AuPSe4 (P-1)

The starting structure is a calculated one from the Open Quantum Materials Database.

Method
The geometry is from r2SCAN+D3(BJ) (our DFT code, 500 eV cutoff) under symmetry constraints. Values from the hybrid HSE06+D3(BJ) (our DFT code) and rVV10 (our DFT code) follow a separate relaxation.

Computing times, on virtual CPUs of a shared AMD EPYC server
Method | k-points | One run
r2SCAN+D3(BJ) (our DFT code) | 4×3×3 | 2 min on 1 CPU
r2SCAN+D3(BJ) (VASP) | 4×3×3 | not given
rVV10 (our DFT code) | 4×3×3 | 67 s on 1 CPU
r2SCAN+rVV10+SOC (our DFT code) | 4×3×3 | 2.5 min on 6 CPUs
TASK (GPAW) | 4×3×3 | not given
PBE0-1/3 (VASP) | 2×2×2 | not given
HSE06+D3(BJ) (our DFT code) | 3×2×2 | 94 s on 1 CPU
One run is the wall time to compute the 12-atom cell from scratch, at fixed geometry with those k-points, plus any analysis of its bands, orbitals and charges, which differs between methods. Semilocal runs correct the energies, forces and stresses of HSE06+D3(BJ) (our DFT code) for a coarse k-mesh, and a single run's time leaves them out.

The formation energy's elemental references include orthorhombic P. HSE06+D3(BJ) (our DFT code): In tests on layered crystals, this functional made a layer's own lattice about 1% too small, and put the layers about 3% too close. The HSE06+D3(BJ) k-mesh is coarse, which can put its gap about 0.05 eV off.

Structure
The crystal is triclinic (P-1). Its primitive cell in POSCAR format:
AuPSe4
1.0
5.99 -0.0709 -0.4812
1.2905 7.1926 -0.1509
-0.1911 1.2916 7.9676
P Se Au
2 8 2
Direct
0.1964 0.7231 0.7392
0.8036 0.2769 0.2608
0.1211 0.2543 0.145
0.8789 0.7457 0.855
0.1562 0.7498 0.4623
0.8438 0.2502 0.5377
0.3308 0.9577 0.8399
0.6692 0.0423 0.1601
0.4296 0.4478 0.7983
0.5704 0.5522 0.2017
0 0 0
0.5 0.5 0.5

Properties
Property | Method and value
Band gap (eV) | r2SCAN+D3(BJ) gives 1.05, HSE06+D3(BJ) gives 1.51, rVV10 gives 0.66
Formation energy (eV/atom) | r2SCAN+D3(BJ) gives −0.076, HSE06+D3(BJ) gives −0.017, rVV10 gives 0.008
Volume per atom (Å³) | r2SCAN+D3(BJ) gives 28.64, HSE06+D3(BJ) gives 26.67, rVV10 gives 28.72
Bulk modulus (GPa) | HSE06+D3(BJ) gives 20, rVV10 gives 18

In r2SCAN+D3(BJ) the gap is indirect; the valence edge is mainly Se p. PBE0-1/3 typically makes a semiconductor's gap 1.1 eV too wide. The hybrid PBE0-1/3 in the program VASP disagrees on the band gap, giving 2.82 eV.

Stability
At 0 K, r2SCAN+D3(BJ) finds no imaginary vibration at the zone centre.